Relaxed structures: Ga6AsSb5

In Ga6AsSb5, every Ga atom was replaced by B, Al or In. Each began in the structure of Ga6AsSb5, and the atoms and the lattice relaxed within its symmetry.

Al6AsSb5 (P3m1), held on the lattice of Ga6AsSb5, relaxed in LDA (VASP):
{"group": "P3m1", "cell": {"a": 4.239, "c": 20.719}, "sites": [["Al", "1a", 0, 0, 0.5051], ["Al", "1a", 0, 0, 0.9949], ["Al", "1b", "1/3", "2/3", 0.1649], ["Al", "1b", "1/3", "2/3", 0.6753], ["Al", "1c", "2/3", "1/3", 0.335], ["Al", "1c", "2/3", "1/3", 0.8248], ["As", "1b", "1/3", "2/3", 0.7927], ["Sb", "1a", 0, 0, 0.1214], ["Sb", "1a", 0, 0, 0.6315], ["Sb", "1b", "1/3", "2/3", 0.2914], ["Sb", "1c", "2/3", "1/3", 0.4615], ["Sb", "1c", "2/3", "1/3", 0.9514]]}
